Relaxed structures: Sr2PbSnO6

In Sr2PbSnO6, every Pb atom was replaced by Ti or Hf. Each began in the structure of Sr2PbSnO6, and the atoms and the lattice relaxed within its symmetry.

Sr2PbSnO6 (P4/mmm), unstable to distortion according to a learned potential, relaxed in r2SCAN (VASP):
{"group": "P4/mmm", "cell": {"a": 4.15, "c": 8.316}, "sites": [["O", "2e", 0, 0.5, 0.5], ["O", "2f", 0, 0.5, 0], ["O", "2g", 0, 0, 0.242], ["Pb", "1b", 0, 0, 0.5], ["Sn", "1a", 0, 0, 0], ["Sr", "2h", 0.5, 0.5, 0.2422]]}

Sr2TiSnO6 (P4/mmm), held on the lattice of Sr2PbSnO6, relaxed in r2SCAN (VASP):
{"group": "P4/mmm", "cell": {"a": 4.15, "c": 8.316}, "sites": [["O", "2e", 0, 0.5, 0.5], ["O", "2f", 0, 0.5, 0], ["O", "2g", 0, 0, 0.2601], ["Sn", "1a", 0, 0, 0], ["Sr", "2h", 0.5, 0.5, 0.2619], ["Ti", "1b", 0, 0, 0.5]]}
